Crystal record: Mg3ZnSe4 (Cm)

Mg3ZnSe4 was modelled from ZnO (P63mc) by replacing 75% of the Zn by Mg in an ordered pattern, then replacing O by Se.

Method
We optimised the atoms and lattice with plane-wave PBE in VASP, keeping the symmetry. We then ran the hybrid HSE06@PBE (GPAW) and r2SCAN (VASP) on the result. For comparison we relaxed it with the machine-learned potential SevenNet-l3i5.

Computing times, on virtual CPUs of a shared server
Method | k-points | One run
PBE (VASP) | 6×4×6 | not given
r2SCAN (VASP) | 6×4×6 | not given
HSE06@PBE (GPAW) | 3×2×3 | 7.8 min on 4 CPUs
SevenNet-l3i5 | n/a | 1.3 s on 1 CPU
One run is the wall time to compute the 8-atom cell from scratch, at fixed geometry with those k-points, plus any analysis of its bands, orbitals and charges, which differs between methods.

Structure
The crystal is monoclinic, Cm (No. 8), with a = 15.467 Å, b = 4.200 Å, c = 7.282 Å, β = 118.0°. Its sites are Se 2a (0.9384, 0, 0.597), 2a (0.4441, 0, 0.119), 2a (0.1854, 0, 0.521), 2a (0.6893, 0, 0.021); Mg 2a (0.7479, 0, 0.414), 2a (0.2531, 0, 0.921), 2a (0.5006, 0, 0.832); Zn 2a (0.0018, 0, 0.337). Mg has 4 Se at 2.56 to 2.62 Å; Zn has 4 Se at 2.51 to 2.53 Å.

Properties
Band gap (eV): PBE gives 2.01, HSE06@PBE gives 2.91, r2SCAN gives 2.60
Formation energy (eV/atom): PBE gives −1.110, SevenNet-l3i5 gives −1.105
Volume per atom (Å³): PBE gives 26.10, SevenNet-l3i5 gives 26.24
Mean static permittivity: PBE gives 8.2
Bulk modulus (GPa): PBE gives 47, SevenNet-l3i5 gives 47
Harmonic-mean electron mass (m_e): PBE gives 0.170, r2SCAN gives 0.198
Harmonic-mean hole mass (m_e): PBE gives 0.45, r2SCAN gives 0.51
Long-wavelength refractive index: PBE gives 2.28
Shear modulus (GPa): PBE gives 18, SevenNet-l3i5 gives 17

In PBE the gap is direct; the valence edge is mainly Se p; the conduction edge is mainly Se s and Zn s.

Stability
At 0 K, PBE finds no imaginary vibration at the zone centre.